Hf2PtS2Te4 (Cm)

This crystal was derived from Sn2PtS2Se4 (Cm; itself made from SnSe2 by substitution) by replacing Sn by Hf, then replacing Se by Te.

The geometry is from r2SCAN+D3(BJ) (VASP, 450 eV cutoff) under symmetry constraints. Single-point runs followed with the hybrid HSE06+D3(BJ) (VASP). Values from rev-vdW-DF2 (VASP) follow a separate relaxation.

Computing times, on virtual CPUs of a shared AMD EPYC server
Method | k-points | One run
r2SCAN+D3(BJ) (VASP) | 9×9×4 | 3 min on 8 CPUs
rev-vdW-DF2 (VASP) | 9×9×4 | 2.4 min on 8 CPUs
HSE06+D3(BJ) (VASP) | 5×5×2 | 20 min on 16 CPUs
One run is the wall time to compute the 9-atom cell from scratch, at fixed geometry with those k-points, plus any analysis of its bands, orbitals and charges, which differs between methods.

Spin-orbit coupling is left out of the properties listed below, though the crystal holds Pt and Te. The formation energy's elemental references include the S8 molecule. The density of states is a broadened average over interpolated bands, and can be 20% or more from the value at the Fermi level itself.

data_Hf2PtS2Te4
_symmetry_space_group_name_H-M 'Cm'
_symmetry_Int_Tables_number 8
_cell_length_a 14.513
_cell_length_b 3.836
_cell_length_c 9.292
_cell_angle_alpha 90
_cell_angle_beta 109.08
_cell_angle_gamma 90
loop_
_atom_site_label
_atom_site_fract_x
_atom_site_fract_y
_atom_site_fract_z
S1 0.82 0 0.8486
S2 0.1851 0 0.1612
Te1 0.5485 0 0.8052
Te2 0.4518 0 0.1909
Te3 0.137 0 0.5021
Te4 0.8467 0 0.4602
Hf1 0.0135 0 0.0216
Hf2 0.3448 0 0.6965
Pt1 0.6528 0 0.3137

Property | Method and value
Band gap (eV) | r2SCAN+D3(BJ) gives 0.21, HSE06+D3(BJ) gives 0.61, rev-vdW-DF2 gives 0.00
Formation energy (eV/atom) | r2SCAN+D3(BJ) gives −0.938, rev-vdW-DF2 gives −0.819
Volume per atom (Å³) | r2SCAN+D3(BJ) gives 27.16, rev-vdW-DF2 gives 26.55
Density of states within 0.4 eV of E_F (states/eV per atom) | rev-vdW-DF2 gives 0.28